Orthorhombic Sc2ZnSb from first principles

This crystal was derived from Y2ZnSb (Amm2) by replacing Y by Sc.

We optimised the atoms and lattice with plane-wave r2SCAN in our DFT code, keeping the symmetry. For comparison we relaxed it with PBEsol (our DFT code).

Computing times, on virtual CPUs of a shared AMD EPYC server
Method | k-points | One run
r2SCAN (our DFT code) | 9×9×9 | 76 s on 1 CPU
PBEsol (our DFT code) | 9×9×9 | 46 s on 1 CPU
rSCAN (VASP) | 9×9×9 | not given
HSE06 (our DFT code) | 7×7×7 | 1.8 min on 2 CPUs
HISS+SOC (our DFT code) | 7×7×7 | 5.9 min on 8 CPUs
One run is the wall time to compute the 4-atom cell from scratch, at fixed geometry with those k-points, plus any analysis of its bands, orbitals and charges, which differs between methods.

The plasma energy is the unscreened one, from the bands' slopes on the Fermi surface, which was sampled on a fine grid of its own, and not on the k-mesh. It is not the plasmon's energy, which is shifted by transitions between bands. Among metals that have been measured, Drude fits to optical data mostly come within 10% of such values for simple and noble metals. They are up to about 40% lower for transition metals and their compounds, and lower still for strongly correlated ones. The mean over directions is a root mean square. The resistivity is only the part that phonons cause in a perfect, ordered crystal, by the Boltzmann equation with harmonic phonons and no thermal expansion. In tests, half of 74 compounds measured 1.1 to 2 times r2SCAN's value, or 1.2 to 2.1 times PBEsol's, in part from their defects. A quarter measured more, carbides often several times as much, and a few about a third less than was computed. The mean over directions is the inverse of the mean conductivity, and is near a polycrystal's value.

Property | r2SCAN | PBEsol
Formation energy (eV/atom) | −0.708 | −0.649
Volume per atom (Å³) | 21.50 | 20.86
Resistivity from phonons at 300 K (mean over directions), in μΩ cm | 37.8 | 37.5
Drude plasma energy (mean over directions), in eV | 3.24 | 3.14

It has no band gap in r2SCAN, and the states at the Fermi level are mainly Sc d. It has none in HSE06 or HISS+SOC either.

At 0 K, r2SCAN finds no imaginary vibration in a supercell of 108 atoms, though the machine-learned potential PET-OMAD-S finds a vibration that is very soft or unstable.

The crystal is orthorhombic (Amm2). Its primitive cell in extended XYZ format, in Å:
4
Lattice="3.9921 0 0 0 2.0365 5.2895 0 -2.0365 5.2895" pbc="T T T"
Zn 0 0 2.743
Sc 0 0 10.577
Sc 1.996 0 7.58
Sb 1.996 0 4.619